Crystal record: CsRbMn2F8 (P4/nmm)

The starting structure is that of RbFeF4 (P21212), with Fe replaced by Mn, and the Rb on one of its sites replaced by Cs.

VASP relaxed the atoms and the lattice in PBE+U, with PBE PAW potentials (F, Mn_pv, Rb_sv, Cs_sv), a 520 eV cutoff, Gaussian smearing of 0.05 eV, U = 3.9 eV on Mn d and 3×3×4 k-points along the computed cell's own vectors. r2SCAN was run once at that geometry, with no U, from the same starting spins. The spins are collinear and spin–orbit coupling is left out, so no moment has an orbital part. An atom's moment is the part within a sphere round it, so the atoms' moments needn't add up to the cell's. In a test, such moments on V to Ni lay typically 0.2 to 0.4 μB from measured ordered moments. In a test, a search of spin orders like the one below ended with antiparallel spins for three in four known antiferromagnets, and with parallel ones for seven in eight ferromagnets.

Computing times, on virtual CPUs of a shared Intel Xeon server
Method | k-points | Work | Runs | Total CPU time
PBE+U (VASP) | 3×3×4 | 1 cell of 24 atoms, relaxed | 4 | 2.7 h
r2SCAN (VASP) | 3×3×4 | 1 cell of 24 atoms, fixed geometry | 1 | 89 min
A total includes any relaxation, mostly from another method's geometry, and further runs for band edges, spin states, other properties or references, whose cells and meshes can differ.

A machine-learned potential finds that the relaxed structure, once disturbed, distorts and gains about 9 meV per atom or more. The PBE+U formation energy is against the pure elements, each relaxed by the same method but with no U on Mn. It includes the fitted corrections of Wang et al. (2021) that the Materials Project uses: −0.462 eV for each F and −1.668 eV for each Mn. In a test on known compounds, such values lay typically 0.05 eV per atom from measured enthalpies, and over 0.18 in one case of ten. It doesn't show whether the crystal is stable against other compounds.

The crystal is tetragonal, P4/nmm (No. 129, origin choice 1), with a = 7.986 Å, c = 6.266 Å. These and the sites are of the conventional cell, and the computed one has 24 atoms.

Element | Site | Position | Spin moment in PBE+U (μB) | Spin moment in r2SCAN (μB)
F | 8i | 0.2452, 0, 0.0765 | 0.03 | 0.05
F | 8j | 0.2052, 0.2948, 0.2827 | −0.01 | 0.01
Mn | 4d | 1/4, 1/4, 0 | 3.86 | 3.78
Rb | 2c | 1/2, 0, 0.4413 | 0.00 | 0.00
Cs | 2b | 0, 0, 1/2 | 0.00 | 0.00

Property | Method and value
Net spin moment of the 24-atom cell | PBE+U gives 16.00 μB, r2SCAN gives 16.01 μB
Formation energy | PBE+U gives −2.952 eV/atom
Volume | PBE+U gives 16.65 Å³ per atom

In PBE+U the state given has parallel spins, and a gap at the computed k-points. Its spins started with sizes of 5 μB on Mn. The crystal was first relaxed from a start with parallel spins, and two other patterns of signs were then tried at that geometry. The first state is the one given. The nearest other had antiparallel spins that don't cancel, with a net moment of 8.00 μB for this cell, and lay within 1 meV per atom of Mn of it, above or below. So small a difference leaves the true order open. The relaxation kept the symmetry of the atoms and their starting spins. Any distortions of under 0.02 Å were then averaged out. The crystal started in the space group P21212 and ended in P4/nmm.